Relaxed structures: GaSe

A uniaxial stress strained GaSe along [11-20]. Positive strain is tensile. The atoms and the rest of the lattice relaxed, so that the only stress is the imposed one.

GaSe (P63mc), relaxed in PBEsol+D3 (GPAW):
{"group": "P6_3mc", "cell": {"a": 3.745, "c": 31.262}, "sites": [["Ga", "2a", 0, 0, 0.0005], ["Ga", "2a", 0, 0, 0.078], ["Ga", "2b", "1/3", "2/3", 0.2499], ["Ga", "2b", "1/3", "2/3", 0.3273], ["Se", "2a", 0, 0, 0.2124], ["Se", "2a", 0, 0, 0.3649], ["Se", "2b", "1/3", "2/3", 0.463], ["Se", "2b", "1/3", "2/3", 0.6156]]}

GaSe (P63mc), -2% uniaxial strain along [11-20], relaxed in r2SCAN+D3(BJ) (our DFT code):
{"group": "Cmc2_1", "cell": {"a": 3.68, "b": 6.533, "c": 32.309}, "sites": [["Ga", "4a", 0, 0.0005, 0.4985], ["Ga", "4a", 0, 0.0006, 0.4233], ["Ga", "4a", 0, 0.3316, 0.2488], ["Ga", "4a", 0, 0.3319, 0.1736], ["Se", "4a", 0, 0.0007, 0.2849], ["Se", "4a", 0, 0.0011, 0.1375], ["Se", "4a", 0, 0.3302, 0.8872], ["Se", "4a", 0, 0.3303, 0.0346]]}

GaSe (P63mc), -2% uniaxial strain along [11-20], relaxed in rVV10 (our DFT code):
{"group": "Cmc2_1", "cell": {"a": 3.769, "b": 6.691, "c": 32.234}, "sites": [["Ga", "4a", 0, 0.0015, 0.4992], ["Ga", "4a", 0, 0.0016, 0.4224], ["Ga", "4a", 0, 0.3315, 0.2498], ["Ga", "4a", 0, 0.3319, 0.173], ["Se", "4a", 0, 0.0005, 0.2867], ["Se", "4a", 0, 0.001, 0.136], ["Se", "4a", 0, 0.3293, 0.8854], ["Se", "4a", 0, 0.3294, 0.0361]]}

GaSe (P63mc), -2% uniaxial strain along [11-20], relaxed in PBEsol+D3 (GPAW):
{"group": "Cmc2_1", "cell": {"a": 3.67, "b": 6.521, "c": 31.419}, "sites": [["Ga", "4a", 0, 0.0094, 0.4223], ["Ga", "4a", 0, 0.0096, 0.4993], ["Ga", "4a", 0, 0.3298, 0.1728], ["Ga", "4a", 0, 0.3303, 0.2499], ["Se", "4a", 0, 0.0001, 0.7876], ["Se", "4a", 0, 0.0007, 0.635], ["Se", "4a", 0, 0.3209, 0.0371], ["Se", "4a", 0, 0.321, 0.8845]]}

GaSe (P63mc), -1% uniaxial strain along [11-20], relaxed in r2SCAN+D3(BJ) (our DFT code):
{"group": "Cmc2_1", "cell": {"a": 3.717, "b": 6.519, "c": 32.255}, "sites": [["Ga", "4a", 0, 0.0005, 0.4986], ["Ga", "4a", 0, 0.0006, 0.4233], ["Ga", "4a", 0, 0.3324, 0.2489], ["Ga", "4a", 0, 0.3326, 0.1736], ["Se", "4a", 0, 0.0003, 0.2848], ["Se", "4a", 0, 0.0005, 0.1376], ["Se", "4a", 0, 0.3315, 0.8873], ["Se", "4a", 0, 0.3316, 0.0346]]}

GaSe (P63mc), -1% uniaxial strain along [11-20], relaxed in rVV10 (our DFT code):
{"group": "Cmc2_1", "cell": {"a": 3.807, "b": 6.677, "c": 32.162}, "sites": [["Ga", "4a", 0, 0.0003, 0.4992], ["Ga", "4a", 0, 0.0003, 0.4222], ["Ga", "4a", 0, 0.3325, 0.2499], ["Ga", "4a", 0, 0.3327, 0.1729], ["Se", "4a", 0, 0.0003, 0.2867], ["Se", "4a", 0, 0.0006, 0.136], ["Se", "4a", 0, 0.3318, 0.8854], ["Se", "4a", 0, 0.3319, 0.0361]]}

GaSe (P63mc), -1% uniaxial strain along [11-20], relaxed in PBEsol+D3 (GPAW):
{"group": "Cmc2_1", "cell": {"a": 3.708, "b": 6.504, "c": 31.338}, "sites": [["Ga", "4a", 0, 0.0034, 0.4221], ["Ga", "4a", 0, 0.0034, 0.4994], ["Ga", "4a", 0, 0.3319, 0.1728], ["Ga", "4a", 0, 0.3319, 0.25], ["Se", "4a", 0, 0, 0.6351], ["Se", "4a", 0, 0, 0.2876], ["Se", "4a", 0, 0.3285, 0.0371], ["Se", "4a", 0, 0.3286, 0.8844]]}

GaSe (P63mc), +1% uniaxial strain along [11-20], relaxed in r2SCAN+D3(BJ) (our DFT code):
{"group": "Cmc2_1", "cell": {"a": 3.793, "b": 6.487, "c": 32.114}, "sites": [["Ga", "4a", 0, 0.0037, 0.423], ["Ga", "4a", 0, 0.0037, 0.4987], ["Ga", "4a", 0, 0.3346, 0.6734], ["Ga", "4a", 0, 0.3346, 0.7491], ["Se", "4a", 0, 0, 0.6377], ["Se", "4a", 0, 0, 0.2848], ["Se", "4a", 0, 0.3382, 0.3873], ["Se", "4a", 0, 0.3382, 0.5345]]}

GaSe (P63mc), +1% uniaxial strain along [11-20], relaxed in rVV10 (our DFT code):
{"group": "Cmc2_1", "cell": {"a": 3.884, "b": 6.646, "c": 32.02}, "sites": [["Ga", "4a", 0, 0.0007, 0.4994], ["Ga", "4a", 0, 0.0008, 0.422], ["Ga", "4a", 0, 0.334, 0.6727], ["Ga", "4a", 0, 0.3342, 0.7502], ["Se", "4a", 0, 0.0002, 0.2867], ["Se", "4a", 0, 0.0005, 0.1361], ["Se", "4a", 0, 0.3352, 0.536], ["Se", "4a", 0, 0.3353, 0.3854]]}

GaSe (P63mc), +1% uniaxial strain along [11-20], relaxed in PBEsol+D3 (GPAW):
{"group": "Cmc2_1", "cell": {"a": 3.783, "b": 6.471, "c": 31.185}, "sites": [["Ga", "4a", 0, 0.0004, 0.4995], ["Ga", "4a", 0, 0.0004, 0.4219], ["Ga", "4a", 0, 0.3341, 0.6726], ["Ga", "4a", 0, 0.3345, 0.7503], ["Se", "4a", 0, 0.0002, 0.2876], ["Se", "4a", 0, 0.0007, 0.1352], ["Se", "4a", 0, 0.3351, 0.5369], ["Se", "4a", 0, 0.3352, 0.3845]]}

GaSe (P63mc), +2% uniaxial strain along [11-20], relaxed in r2SCAN+D3(BJ) (our DFT code):
{"group": "Cmc2_1", "cell": {"a": 3.83, "b": 6.471, "c": 32.042}, "sites": [["Ga", "4a", 0, 0.005, 0.4229], ["Ga", "4a", 0, 0.005, 0.4988], ["Ga", "4a", 0, 0.3354, 0.6733], ["Ga", "4a", 0, 0.3355, 0.7492], ["Se", "4a", 0, 0.0002, 0.2848], ["Se", "4a", 0, 0.0004, 0.1377], ["Se", "4a", 0, 0.3408, 0.5344], ["Se", "4a", 0, 0.3408, 0.3873]]}

GaSe (P63mc), +2% uniaxial strain along [11-20], relaxed in rVV10 (our DFT code):
{"group": "Cmc2_1", "cell": {"a": 3.923, "b": 6.63, "c": 31.944}, "sites": [["Ga", "4a", 0, 0.0014, 0.4995], ["Ga", "4a", 0, 0.0015, 0.4219], ["Ga", "4a", 0, 0.3346, 0.6727], ["Ga", "4a", 0, 0.3351, 0.7503], ["Se", "4a", 0, 0.0004, 0.2867], ["Se", "4a", 0, 0.0011, 0.1362], ["Se", "4a", 0, 0.337, 0.536], ["Se", "4a", 0, 0.3371, 0.3854]]}

GaSe (P63mc), +2% uniaxial strain along [11-20], relaxed in PBEsol+D3 (GPAW):
{"group": "Cmc2_1", "cell": {"a": 3.82, "b": 6.454, "c": 31.1}, "sites": [["Ga", "4a", 0, 0.0039, 0.4996], ["Ga", "4a", 0, 0.0039, 0.4217], ["Ga", "4a", 0, 0.3354, 0.6725], ["Ga", "4a", 0, 0.3358, 0.7504], ["Se", "4a", 0, 0.0003, 0.2877], ["Se", "4a", 0, 0.0008, 0.1353], ["Se", "4a", 0, 0.3401, 0.5369], ["Se", "4a", 0, 0.3402, 0.3844]]}

GaSe (P63mc), +2% uniaxial strain along [11-20], other dimensions held, relaxed in r2SCAN+D3(BJ) (our DFT code):
{"group": "Cmc2_1", "cell": {"a": 3.83, "b": 6.504, "c": 32.187}, "sites": [["Ga", "4a", 0, 0.0022, 0.4987], ["Ga", "4a", 0, 0.0022, 0.4231], ["Ga", "4a", 0, 0.3347, 0.6735], ["Ga", "4a", 0, 0.3349, 0.7491], ["Se", "4a", 0, 0.0003, 0.2844], ["Se", "4a", 0, 0.0005, 0.1381], ["Se", "4a", 0, 0.3375, 0.534], ["Se", "4a", 0, 0.3375, 0.3877]]}

GaSe (P63mc), +2% uniaxial strain along [11-20], other dimensions held, relaxed in rVV10 (our DFT code):
{"group": "Cmc2_1", "cell": {"a": 3.923, "b": 6.661, "c": 32.094}, "sites": [["Ga", "4a", 0, 0.0004, 0.4993], ["Ga", "4a", 0, 0.0005, 0.422], ["Ga", "4a", 0, 0.3342, 0.6728], ["Ga", "4a", 0, 0.3346, 0.7501], ["Se", "4a", 0, 0.0004, 0.2864], ["Se", "4a", 0, 0.001, 0.1365], ["Se", "4a", 0, 0.3356, 0.5356], ["Se", "4a", 0, 0.3357, 0.3857]]}

GaSe (P63mc), +2% uniaxial strain along [11-20], other dimensions held, relaxed in PBEsol+D3 (GPAW):
{"group": "Cmc2_1", "cell": {"a": 3.82, "b": 6.487, "c": 31.261}, "sites": [["Ga", "4a", 0, 0.0041, 0.4995], ["Ga", "4a", 0, 0.0042, 0.4219], ["Ga", "4a", 0, 0.3352, 0.6726], ["Ga", "4a", 0, 0.3352, 0.7502], ["Se", "4a", 0, 0.0003, 0.2872], ["Se", "4a", 0, 0.0004, 0.1356], ["Se", "4a", 0, 0.3396, 0.5365], ["Se", "4a", 0, 0.3397, 0.3849]]}
